Relaxed structures: Mo3Pt2N

Films of Mo3Pt2N with (001) faces were cut to different thicknesses. Each has the bulk's composition, and bare surfaces. The in-plane lattice was held at the bulk's, and all atoms relaxed.

The (001) surface of Mo3Pt2N (P4132), 3.4 Å film, relaxed in r2SCAN:
12
Lattice="6.8528 0 0 0 6.8528 0 0 0 15.7259" pbc="T T F"
Pt 4.116 0.572 6.594
Mo 2.605 5.2 6.621
Mo 4.429 3.131 7.227
N 0.785 5.686 7.232
Pt 1.938 2.087 7.431
Mo 6.479 0.546 7.617
Mo 0.374 3.973 8.109
Pt 4.915 5.513 8.295
N 6.068 2.26 8.494
Mo 2.423 6.557 8.499
Mo 4.248 1.773 9.105
Pt 2.737 3.998 9.132

The (001) surface of Mo3Pt2N (P4132), 3.4 Å film, relaxed in PBEsol:
12
Lattice="6.815 0 0 0 6.815 0 0 0 15.7259" pbc="T T F"
Pt 3.902 0.508 6.579
Mo 2.382 4.988 6.729
N 0.589 5.794 7.099
Mo 4.711 3.02 7.269
Mo 6.42 0.713 7.485
Pt 2.012 2.103 7.511
Mo 0.395 4.121 8.24
Pt 4.803 5.511 8.215
Mo 2.104 6.427 8.457
N 6.226 2.387 8.627
Mo 4.433 1.581 8.997
Pt 2.913 3.915 9.147

The (001) surface of Mo3Pt2N (P4132), 5.1 Å film, relaxed in r2SCAN:
18
Lattice="6.8528 0 0 0 6.8528 0 0 0 17.4296" pbc="T T F"
Pt 3.965 0.595 6.698
Mo 2.537 5.036 6.692
N 0.873 5.941 7.032
Pt 2.07 2.396 7.229
Mo 4.768 2.965 7.288
Mo 6.605 0.649 7.767
Mo 0.33 4.255 8.121
Pt 4.768 5.477 8.132
N 6.09 2.476 8.715
Mo 2.074 6.493 8.715
Mo 4.311 1.384 9.309
Pt 3.089 3.798 9.298
Mo 1.064 1.962 9.663
Mo 5.601 3.798 10.142
Pt 6.17 6.496 10.2
N 2.625 0.84 10.398
Pt 1.118 4.601 10.731
Mo 3.53 6.029 10.738

The (001) surface of Mo3Pt2N (P4132), 5.1 Å film, relaxed in PBEsol:
18
Lattice="6.815 0 0 0 6.815 0 0 0 17.4296" pbc="T T F"
Pt 3.921 0.559 6.673
Mo 2.534 4.927 6.779
N 0.887 5.935 7.021
Mo 4.771 2.941 7.244
Pt 2.063 2.316 7.31
Mo 6.528 0.676 7.718
Pt 4.739 5.454 8.142
Mo 0.318 4.283 8.16
N 6.04 2.479 8.715
Mo 2.015 6.504 8.715
Mo 4.236 1.385 9.269
Pt 3.065 3.78 9.288
Mo 1.028 1.99 9.711
Pt 6.202 6.456 10.12
Mo 5.578 3.748 10.186
N 2.584 0.816 10.409
Mo 3.592 5.985 10.651
Pt 1.145 4.597 10.756

The (001) surface of Mo3Pt2N (P4132), 6.8 Å film, relaxed in r2SCAN:
24
Lattice="6.8528 0 0 0 6.8528 0 0 0 19.1334" pbc="T T F"
Pt 3.942 0.56 6.601
Mo 2.465 5.064 6.728
N 0.812 6.023 7.003
Pt 2.035 2.304 7.293
Mo 4.774 2.937 7.285
Mo 6.491 0.797 7.581
Mo 0.351 4.376 8.17
Pt 4.73 5.502 8.162
N 6.118 2.565 8.715
Mo 2.002 6.515 8.69
Pt 3.011 3.82 9.186
Mo 4.385 1.4 9.305
Mo 0.958 2.027 9.828
Pt 6.437 6.459 9.947
N 2.692 0.861 10.418
Mo 5.429 3.764 10.443
Pt 1.303 4.777 10.971
Mo 3.778 5.904 10.964
Mo 3.065 2.629 11.553
Mo 1.348 0.489 11.848
Pt 5.461 1.122 11.841
N 4.239 4.256 12.131
Mo 5.892 5.215 12.406
Pt 0.516 2.867 12.532

The (001) surface of Mo3Pt2N (P4132), 6.8 Å film, relaxed in PBEsol:
24
Lattice="6.815 0 0 0 6.815 0 0 0 19.1334" pbc="T T F"
Pt 3.943 0.568 6.639
Mo 2.486 5.025 6.752
N 0.82 5.963 7.034
Pt 2.021 2.261 7.336
Mo 4.726 2.956 7.273
Mo 6.484 0.762 7.584
Mo 0.335 4.325 8.184
Pt 4.711 5.47 8.165
N 6.051 2.527 8.689
Mo 2.008 6.511 8.708
Pt 2.991 3.807 9.188
Mo 4.314 1.377 9.305
Mo 0.907 2.031 9.828
Pt 6.398 6.416 9.945
N 2.644 0.88 10.445
Mo 5.415 3.711 10.426
Mo 3.743 5.897 10.949
Pt 1.303 4.752 10.968
Mo 3.076 2.645 11.55
Pt 5.429 1.147 11.798
Mo 1.318 0.451 11.86
N 4.227 4.26 12.099
Mo 5.893 5.197 12.382
Pt 0.536 2.839 12.495

The (001) surface of Mo3Pt2N (P4132), 8.5 Å film, relaxed in r2SCAN:
30
Lattice="6.8528 0 0 0 6.8528 0 0 0 20.8371" pbc="T T F"
Pt 3.901 0.599 6.592
Mo 2.445 5.071 6.748
N 0.796 6.034 7.038
Mo 4.741 2.95 7.223
Pt 1.96 2.316 7.284
Mo 6.498 0.781 7.612
Pt 4.708 5.526 8.124
Mo 0.31 4.343 8.162
N 6.017 2.609 8.7
Mo 1.977 6.518 8.745
Mo 4.311 1.366 9.238
Pt 3.067 3.77 9.166
Mo 0.816 2.028 9.812
Pt 6.377 6.405 10.008
N 2.587 0.874 10.419
Mo 5.481 3.767 10.419
Pt 1.265 4.663 10.829
Mo 3.741 5.955 11.025
Mo 3.079 2.598 11.599
Pt 5.483 1.354 11.671
Mo 1.379 0.264 12.092
N 4.322 4.303 12.137
Pt 0.386 2.995 12.713
Mo 6.056 5.45 12.675
Mo 2.494 4.785 13.225
Pt 4.029 0.247 13.553
Mo 4.663 3.028 13.614
N 0.895 5.935 13.799
Mo 6.785 0.732 14.09
Pt 2.312 2.188 14.246

The (001) surface of Mo3Pt2N (P4132), 8.5 Å film, relaxed in PBEsol:
30
Lattice="6.815 0 0 0 6.815 0 0 0 20.8371" pbc="T T F"
Pt 3.881 0.587 6.636
Mo 2.453 5.029 6.761
N 0.805 5.996 7.062
Mo 4.694 2.953 7.228
Pt 1.941 2.284 7.301
Mo 6.468 0.759 7.613
Mo 0.303 4.307 8.186
Pt 4.69 5.492 8.158
N 5.982 2.579 8.694
Mo 1.982 6.509 8.744
Pt 3.032 3.75 9.159
Mo 4.282 1.362 9.255
Mo 0.821 2.028 9.803
Pt 6.359 6.38 10.001
N 2.576 0.872 10.419
Mo 5.435 3.731 10.419
Pt 1.268 4.655 10.836
Mo 3.732 5.932 11.035
Mo 3.066 2.578 11.582
Pt 5.454 1.328 11.678
Mo 1.398 0.279 12.093
N 4.283 4.279 12.143
Pt 0.381 2.986 12.679
Mo 6.011 5.414 12.651
Mo 2.463 4.765 13.224
Pt 3.988 0.238 13.536
Mo 4.657 2.99 13.609
N 0.885 5.916 13.775
Mo 6.732 0.75 14.076
Pt 2.291 2.178 14.201
